Relaxed structures: Si4CGe3

One point defect at a time was put into Si4CGe3: C-on-Si antisite (next to 4 Ge); H interstitial. The perfect cell has 32 atoms. Its lattice was held, and the atoms relaxed.

Si4CGe3 (Amm2), relaxed in PBEsol (GPAW):
{"group": "Amm2", "cell": {"a": 3.693, "b": 7.539, "c": 10.594}, "sites": [["C", "2b", 0.5, 0, 0.128], ["Ge", "2a", 0, 0, 0.7531], ["Ge", "4e", 0.5, 0.226, 0.0118], ["Si", "2a", 0, 0, 0.2272], ["Si", "2b", 0.5, 0, 0.6224], ["Si", "4d", 0, 0.2435, 0.3728]]}

A neutral C-on-Si antisite (next to 4 Ge) in Si4CGe3 (Amm2), 32-atom cell, relaxed in PBEsol (GPAW):
{"group": "Imm2", "cell": {"a": 7.539, "b": 14.771, "c": 10.594}, "sites": [["C", "2a", 0, 0, 0.3765], ["C", "2a", 0, 0, 0.8726], ["C", "2b", 0, 0.5, 0.8678], ["C", "4d", 0, 0.2498, 0.8734], ["Ge", "4c", 0.2268, 0, 0.9885], ["Ge", "4c", 0.24, 0, 0.4762], ["Ge", "4d", 0, 0.1108, 0.2677], ["Ge", "4d", 0, 0.3766, 0.2365], ["Ge", "8e", 0.2249, 0.2464, 0.9905], ["Si", "2b", 0, 0.5, 0.3744], ["Si", "4d", 0, 0.1262, 0.7729], ["Si", "4d", 0, 0.2515, 0.3751], ["Si", "4d", 0, 0.3767, 0.772], ["Si", "8e", 0.2364, 0.124, 0.6213], ["Si", "8e", 0.2482, 0.1224, 0.1341]]}

A neutral H interstitial in Si4CGe3 (Amm2), 32-atom cell, relaxed in PBEsol (GPAW):
33
Lattice="0 -7.5387 0 7.3855 3.7694 5.2971 -7.3855 3.7694 5.2971" pbc="T T T"
Si -0.178 -5.482 1.456
Si -0.178 -2.056 1.456
Si -2.378 -3.769 2.228
Ge -0.034 0 2.573
Ge -3.724 0 2.712
Ge 3.693 0 2.653
Si 3.641 -3.769 2.832
Si 0.278 -3.769 3.071
C -1.515 -3.769 3.989
Si -1.828 0 4.045
Si 1.806 0 4.006
C 1.995 -3.769 4.052
Si -5.612 0 4.068
Si 5.5 0 4.128
Ge 5.468 -2.181 5.106
Ge 5.468 2.181 5.106
Ge -1.848 -2.098 5.174
Ge -1.848 2.098 5.174
Ge -5.768 -2.071 5.258
Ge 1.878 -2.03 5.26
Ge 1.878 2.03 5.26
Ge -5.768 2.071 5.258
Si -3.784 -1.889 6.593
Si -3.784 1.889 6.593
Si -0.043 -1.84 6.681
Si 3.762 -1.842 6.699
Si -0.043 1.84 6.681
Si 3.762 1.842 6.699
Ge -0.073 3.769 7.961
Si -0.267 0 8.189
H 2.121 0 8.703
C -1.999 0 9.068
C 1.263 0 9.417
